Crystal record: Zn4HgS2Te3 (Cm)

Zn4HgS2Te3 was modelled from Cd4HgS2Se3 (Cm; itself made from CdSe by substitution) by replacing Se by Te, then replacing Cd by Zn.

Structure relaxed by HSE06 in the program VASP. Relaxed separately: r2SCAN (VASP) and the machine-learned potential MACE-MPA-0.

Computing times, on virtual CPUs of a shared Intel Xeon server
Method | k-points | One run
HSE06 (VASP) | 3×2×3 | not given
r2SCAN (VASP) | 5×4×5 | not given
LAK (VASP) | 5×4×5 | not given
TASK (GPAW) | 5×4×5 | 8.9 min on 6 CPUs
SCAN0 (VASP) | 3×2×3 | not given
MACE-MPA-0 | n/a | under 1 s on 1 CPU
One run is the wall time to compute the 10-atom cell from scratch, at fixed geometry with those k-points, plus any analysis of its bands, orbitals and charges, which differs between methods. Semilocal runs correct the energies, forces and stresses of HSE06 (VASP) for a coarse k-mesh, and a single run's time leaves them out.

Spin-orbit coupling is left out of the properties listed below, though the crystal holds Hg and Te. The formation energy's elemental references include the S8 molecule. The HSE06 k-mesh is coarse, which can put its gap about 0.1 eV off.

The crystal is monoclinic (Cm). Its primitive cell in extended XYZ format, in Å:
10
Lattice="0 4.2155 0 -1.6065 0 5.7086 10.8859 -2.1078 0.0121" pbc="T T T"
S 1.683 0 2.057
S 5.59 0 2.957
Te -1.206 2.108 4.297
Te 2.688 2.108 5.423
Te 8.585 2.108 0.961
Zn 0.263 0 0.176
Zn 1.219 2.108 3.221
Zn 3.941 0 1.261
Zn 7.837 0 2.348
Hg 5.313 2.108 4.462

Hg has 2 S at 2.61 and 2 Te at 2.77 to 2.79 Å.

Property | HSE06 | r2SCAN | MACE-MPA-0
Band gap (eV) | 1.52 | 1.05 | n/a
Formation energy (eV/atom) | −0.601 | −0.577 | −0.489
Volume per atom (Å³) | 26.20 | 25.89 | 26.93
Bulk modulus (GPa) | n/a | n/a | 46
Harmonic-mean electron mass (m_e) | n/a | 0.118 | n/a
Harmonic-mean hole mass (m_e) | n/a | 0.42 | n/a

In HSE06 the gap is nearly direct. SCAN0 typically makes a semiconductor's gap 0.7 eV too wide. The hybrid SCAN0 in the program VASP disagrees on the band gap, giving 2.31 eV. The force field Stillinger-Weber disagrees on the bulk modulus, giving 75 GPa.

At 0 K, MACE-MPA-0 finds no imaginary vibration in a supercell of 80 atoms.